Relaxed structures: Pt3PdSi4

In Pt3PdSi4, one Pt atom in 12 (site 2 of 3) was replaced by Zn or Au. All runs used one cell of 32 atoms, in which the atoms and the lattice relaxed.

Zn substituting for Pt (site 2 of 3) in Pt3PdSi4 (Pm), 1 in 12, relaxed in PBEsol (VASP):
32
Lattice="-5.557 0 5.957 5.5477 0 5.9483 5.5524 7.1715 -0.0043" pbc="T T T"
Pt 2.765 5.314 1.82
Zn 2.694 1.793 1.946
Si 0.927 3.653 2.502
Si 6.479 7.104 2.498
Si -1.009 1.793 3.448
Si 4.594 1.793 3.5
Si 4.541 5.363 3.464
Pt 2.774 0.035 4.118
Pt 2.774 3.551 4.118
Pt 2.783 7.151 4.079
Pd 0.003 0.015 4.811
Pd 0.003 3.571 4.811
Pd 5.576 3.587 4.826
Si 1.808 5.371 5.449
Si 7.36 5.386 5.445
Si -3.686 1.793 5.493
Si 1.789 1.793 5.469
Si -1.804 0.042 6.413
Si -1.804 3.544 6.413
Si 3.768 3.61 6.446
Si 9.32 7.147 6.442
Pt -0.045 1.793 7.119
Pt 5.623 1.793 7.116
Pt -0.012 5.359 7.059
Pt 5.54 5.398 7.055
Pt 2.778 1.793 7.752
Pt 2.76 5.443 7.773
Si 0.978 0.001 8.428
Si 0.978 3.585 8.428
Si 4.536 5.395 9.417
Pt 2.778 3.606 10.031
Pd 5.571 7.17 10.778

Au substituting for Pt (site 2 of 3) in Pt3PdSi4 (Pm), 1 in 12, relaxed in PBEsol (VASP):
32
Lattice="-5.5782 0 5.943 5.5749 0 5.9399 5.5766 7.2021 -0.0015" pbc="T T T"
Pt 2.779 5.38 1.833
Au 2.778 1.801 1.856
Si 0.952 3.639 2.491
Si 6.528 7.164 2.489
Si -1.01 1.801 3.461
Si 4.619 1.801 3.503
Si 4.562 5.401 3.462
Pt 2.788 0.002 4.133
Pt 2.788 3.599 4.133
Pt 2.785 7.193 4.116
Pd 0.016 0.007 4.793
Pd 0.016 3.594 4.793
Pd 5.576 3.619 4.811
Si 1.808 5.399 5.447
Si 7.385 5.404 5.445
Si 1.815 1.801 5.453
Si -1.765 3.632 6.406
Si 3.812 7.171 6.405
Si 9.361 7.197 6.448
Si 3.784 3.606 6.45
Pt -0.002 1.801 7.067
Pt 5.587 1.801 7.072
Pt -0.002 5.386 7.055
Pt 5.575 5.417 7.053
Pt 2.785 1.801 7.774
Pt 2.778 5.423 7.775
Si 0.987 0.003 8.413
Si 0.987 3.598 8.413
Si 4.56 5.403 9.404
Pt 2.784 3.61 10.058
Pd 5.575 7.184 10.752
Si 1.758 1.801 11.334
